Relaxed structures: Cd2Zn3O5

In Cd2Zn3O5, every O atom was replaced by S or Se. Each began in the structure of Cd2Zn3O5, and the atoms and the lattice relaxed within its symmetry.

Cd2Zn3O5 (Imm2), relaxed in r2SCAN (our DFT code):
{"group": "Imm2", "cell": {"a": 3.326, "b": 16.766, "c": 4.803}, "sites": [["Cd", "4d", 0, 0.1049, 0.9967], ["O", "2a", 0, 0, 0.7277], ["O", "4d", 0, 0.2104, 0.7226], ["O", "4d", 0, 0.3998, 0.7919], ["Zn", "2b", 0, 0.5, 0.0037], ["Zn", "4d", 0, 0.2985, 0.9981]]}

Cd2Zn3O5 (Imm2), relaxed in PBEsol (our DFT code):
{"group": "Imm2", "cell": {"a": 3.319, "b": 16.729, "c": 4.794}, "sites": [["Cd", "4d", 0, 0.3953, 0.0035], ["O", "2b", 0, 0.5, 0.2725], ["O", "4d", 0, 0.1002, 0.2089], ["O", "4d", 0, 0.2898, 0.2766], ["Zn", "2a", 0, 0, 0.9966], ["Zn", "4d", 0, 0.2015, 0.0015]]}

Cd2Zn3O5 (Imm2), relaxed in SOGGA (VASP):
{"group": "Imm2", "cell": {"a": 3.321, "b": 16.751, "c": 4.8}, "sites": [["Cd", "4d", 0, 0.395, 0.9962], ["O", "2b", 0, 0.5, 0.7273], ["O", "4d", 0, 0.1002, 0.7919], ["O", "4d", 0, 0.2895, 0.7228], ["Zn", "2a", 0, 0, 0.0036], ["Zn", "4d", 0, 0.2014, 0.9987]]}

Cd2Zn3O5 (Imm2), relaxed in r2SCAN+rVV10 (our DFT code):
{"group": "Imm2", "cell": {"a": 3.311, "b": 16.706, "c": 4.791}, "sites": [["Cd", "4d", 0, 0.3949, 0.0037], ["O", "2b", 0, 0.5, 0.2719], ["O", "4d", 0, 0.1002, 0.2079], ["O", "4d", 0, 0.2894, 0.2777], ["Zn", "2a", 0, 0, 0.9963], ["Zn", "4d", 0, 0.2015, 0.0017]]}

Cd2Zn3S5 (Imm2), relaxed in r2SCAN (our DFT code):
{"group": "Imm2", "cell": {"a": 3.92, "b": 19.692, "c": 5.624}, "sites": [["Cd", "4d", 0, 0.1036, 0.998], ["S", "2a", 0, 0, 0.7323], ["S", "4d", 0, 0.2075, 0.7303], ["S", "4d", 0, 0.3998, 0.7808], ["Zn", "2b", 0, 0.5, 0.0034], ["Zn", "4d", 0, 0.2987, 0.998]]}

Cd2Zn3S5 (Imm2), relaxed in PBEsol (our DFT code):
{"group": "Imm2", "cell": {"a": 3.894, "b": 19.552, "c": 5.578}, "sites": [["Cd", "4d", 0, 0.1035, 0.0021], ["S", "2a", 0, 0, 0.2677], ["S", "4d", 0, 0.2073, 0.269], ["S", "4d", 0, 0.3998, 0.2201], ["Zn", "2b", 0, 0.5, 0.9971], ["Zn", "4d", 0, 0.2987, 0.0014]]}

Cd2Zn3S5 (Imm2), relaxed in r2SCAN+rVV10 (our DFT code):
{"group": "Imm2", "cell": {"a": 3.902, "b": 19.608, "c": 5.603}, "sites": [["Cd", "4d", 0, 0.1038, 0.0023], ["S", "2a", 0, 0, 0.2673], ["S", "4d", 0, 0.2076, 0.2699], ["S", "4d", 0, 0.3999, 0.219], ["Zn", "2b", 0, 0.5, 0.9966], ["Zn", "4d", 0, 0.2988, 0.0018]]}

Cd2Zn3Se5 (Imm2), relaxed in r2SCAN (our DFT code):
{"group": "Imm2", "cell": {"a": 4.114, "b": 20.644, "c": 5.888}, "sites": [["Cd", "4d", 0, 0.1034, 0.9983], ["Se", "2a", 0, 0, 0.7338], ["Se", "4d", 0, 0.2069, 0.7319], ["Se", "4d", 0, 0.3999, 0.7781], ["Zn", "2b", 0, 0.5, 0.0033], ["Zn", "4d", 0, 0.2989, 0.9982]]}

Cd2Zn3Se5 (Imm2), relaxed in PBEsol (our DFT code):
{"group": "Imm2", "cell": {"a": 4.089, "b": 20.508, "c": 5.843}, "sites": [["Cd", "4d", 0, 0.1033, 0.9981], ["Se", "2a", 0, 0, 0.7338], ["Se", "4d", 0, 0.2067, 0.7325], ["Se", "4d", 0, 0.3998, 0.7772], ["Zn", "2b", 0, 0.5, 0.0029], ["Zn", "4d", 0, 0.2989, 0.9988]]}

Cd2Zn3Se5 (Imm2), relaxed in SOGGA (VASP):
{"group": "Imm2", "cell": {"a": 4.079, "b": 20.466, "c": 5.832}, "sites": [["Cd", "4d", 0, 0.1035, 0.0021], ["Se", "2a", 0, 0, 0.2663], ["Se", "4d", 0, 0.2069, 0.2677], ["Se", "4d", 0, 0.3998, 0.2224], ["Zn", "2b", 0, 0.5, 0.9972], ["Zn", "4d", 0, 0.299, 0.001]]}

Cd2Zn3Se5 (Imm2), relaxed in r2SCAN+rVV10 (our DFT code):
{"group": "Imm2", "cell": {"a": 4.092, "b": 20.544, "c": 5.861}, "sites": [["Cd", "4d", 0, 0.3964, 0.9979], ["Se", "2b", 0, 0.5, 0.7341], ["Se", "4d", 0, 0.1001, 0.7782], ["Se", "4d", 0, 0.2929, 0.7317], ["Zn", "2a", 0, 0, 0.0035], ["Zn", "4d", 0, 0.201, 0.9984]]}
